Relaxed structures: Zn2Cd2Se3Te

One point defect at a time was put into Zn2Cd2Se3Te: Zn vacancy (next to 1 Se and 3 Te); Cd vacancy (next to 4 Se). The perfect cell has 32 atoms. Its lattice was held, and the atoms relaxed.

A neutral Zn vacancy (next to 1 Se and 3 Te) in Zn2Cd2Se3Te (P3m1), 32-atom cell, relaxed in PBEsol (GPAW):
{"group": "P3m1", "cell": {"a": 8.408, "c": 13.85}, "sites": [["Cd", "1a", 0, 0, 0.9909], ["Cd", "1c", "2/3", "1/3", 0.2481], ["Cd", "3d", 0.0001, 0.5, 0.9902], ["Cd", "3d", 0.1667, 0.3333, 0.2536], ["Se", "1a", 0, 0, 0.1805], ["Se", "1a", 0, 0, 0.6827], ["Se", "1c", "2/3", "1/3", 0.9207], ["Se", "3d", 0.0014, 0.5007, 0.6948], ["Se", "3d", 0.0019, 0.501, 0.1805], ["Se", "3d", 0.1664, 0.3328, 0.9215], ["Te", "1c", "2/3", "1/3", 0.4504], ["Te", "3d", 0.1563, 0.3126, 0.4541], ["Zn", "1c", "2/3", "1/3", 0.7426], ["Zn", "3d", 0.0056, 0.5028, 0.5188], ["Zn", "3d", 0.1593, 0.3187, 0.7439]]}

A neutral Cd vacancy (next to 4 Se) in Zn2Cd2Se3Te (P3m1), 32-atom cell, spin-polarized, relaxed in PBEsol (GPAW):
{"group": "P3m1", "cell": {"a": 8.408, "c": 13.85}, "sites": [["Cd", "1c", "2/3", "1/3", 0.2402], ["Cd", "3d", 0.0134, 0.5067, 0.985], ["Cd", "3d", 0.1581, 0.3161, 0.2439], ["Se", "1a", 0, 0, 0.1595], ["Se", "1a", 0, 0, 0.6966], ["Se", "1c", "2/3", "1/3", 0.9262], ["Se", "3d", 0.0007, 0.5004, 0.6973], ["Se", "3d", 0.0048, 0.5024, 0.178], ["Se", "3d", 0.153, 0.3059, 0.9285], ["Te", "1c", "2/3", "1/3", 0.4471], ["Te", "3d", 0.1664, 0.3328, 0.4488], ["Zn", "1a", 0, 0, 0.5223], ["Zn", "1c", "2/3", "1/3", 0.7504], ["Zn", "3d", 0.1664, 0.3328, 0.7551], ["Zn", "3d", 0.5004, 0.0008, 0.5215]]}
